Hexagonal TaWTiN3 from first principles

TaWTiN3 was built from TaWMoN3 (P-6; itself made from TaN by substitution) by replacing Mo by Ti.

How was it computed?
PBEsol: plane-wave DFT (VASP), gave the structure
MACE-MPA-0: machine-learned potential, relaxed for itself

Computing times, on virtual CPUs of a shared server
Method | k-points | One run
PBEsol (VASP) | 8×8×13 | 79 s on 1 CPU
MACE-MPA-0 | n/a | under 1 s on 1 CPU
One run is the wall time to compute the 6-atom cell from scratch, at fixed geometry with those k-points, plus any analysis of its bands, orbitals and charges, which differs between methods.

The density of states is a broadened average over interpolated bands, and can be 20% or more from the value at the Fermi level itself. The orbitals' densities at the program's own Fermi level add up to more than the PBEsol density of states. Two such values in three are over 10% too low, and some by half.

What does the calculation predict?
Property | Method and value
Formation energy (eV/atom) | PBEsol gives −1.214, MACE-MPA-0 gives −0.878
Volume per atom (Å³) | PBEsol gives 10.60, MACE-MPA-0 gives 10.65
Bulk modulus (GPa) | MACE-MPA-0 gives 291
Density of states at E_F (states/eV per atom) | PBEsol gives 0.13

It has no band gap in PBEsol, and the states at the Fermi level are mainly W d, Ti d and Ta d.

What is known of its stability?
At 0 K, MACE-MPA-0 finds no imaginary vibration in a supercell of 48 atoms.

Where are the atoms?
The crystal is hexagonal (P-6). Its primitive cell in POSCAR format:
TaWTiN3
1.0
5.1011 0 0
-2.5505 4.4177 0
0 0 2.8231
N Ti Ta W
3 1 1 1
Direct
0.3952 0.9982 0
0.6029 0.6048 0
0.0018 0.3971 0
0.6667 0.3333 0.5
0 0 0
0.3333 0.6667 0.5